Crystal record: WTi3Se5S3 (P3m1)

WTi3Se5S3 was built from WMo3Se5Te3 (P3m1; itself made from MoSe2 by substitution) by replacing Mo by Ti, then replacing Te by S.

How was it computed?
Structure relaxed by rVV10 in a DFT program.

Computing times, on virtual CPUs of a shared Intel Xeon (Granite Rapids) server
Method | k-points | One run
rVV10 | 10×10×1 | 1.7 min on 1 CPU
One run is the wall time to compute the 12-atom cell from scratch, at fixed geometry with those k-points, plus any analysis of its bands, orbitals and charges, which differs between methods.

The density of states is a broadened average over interpolated bands, and can be 20% or more from the value at the Fermi level itself. The formation energy's elemental references include the S8 molecule. The geometry comes from the rVV10 functional, which tends to make lattice constants too large, by up to about 3%.

Where are the atoms?
The crystal is trigonal (P3m1). Its primitive cell in extended XYZ format, in Å:
12
Lattice="3.4191 0 0 -1.7096 2.961 0 0 0 25.1836" pbc="T T T"
Se 1.71 0.987 7.745
Se 1.71 0.987 23.793
Se 0 0 17.312
Se 1.71 0.987 20.49
Se 0 0 14.009
Ti 1.71 0.987 3.186
Ti 0 0 22.147
Ti 1.71 0.987 15.663
S 1.71 0.987 10.928
S 0 0 4.695
S 0 0 1.694
W 0 0 9.438

What does the calculation predict?
Formation energy (eV/atom): rVV10 gives −0.946
Volume per atom (Å³): rVV10 gives 21.25
Density of states within 0.4 eV of E_F (states/eV per atom): rVV10 gives 0.36

It has no band gap in rVV10, and the states at the Fermi level are mainly Ti d and Se p.